Relaxed structures: SrAg3Ga4

In SrAg3Ga4, a fraction x of the Ag atoms was replaced by Au. Every composition used one cell of 16 atoms with 6 of these sites, and the atoms and the lattice relaxed.

SrAg3Ga4 (P4/mmm), relaxed in PBEsol (VASP) (doubtful: the k-mesh, or the interpolation on it, may be too coarse):
{"group": "P4/mmm", "cell": {"a": 4.355, "c": 8.645}, "sites": [["Ag", "1b", 0, 0, 0.5], ["Ag", "2h", 0.5, 0.5, 0.157], ["Ga", "4i", 0, 0.5, 0.3294], ["Sr", "1a", 0, 0, 0]]}

SrAu3Ga4 (P4/mmm), relaxed in PBEsol (VASP):
{"group": "P4/mmm", "cell": {"a": 4.35, "c": 8.58}, "sites": [["Au", "1b", 0, 0, 0.5], ["Au", "2h", 0.5, 0.5, 0.1595], ["Ga", "4i", 0, 0.5, 0.3282], ["Sr", "1a", 0, 0, 0]]}
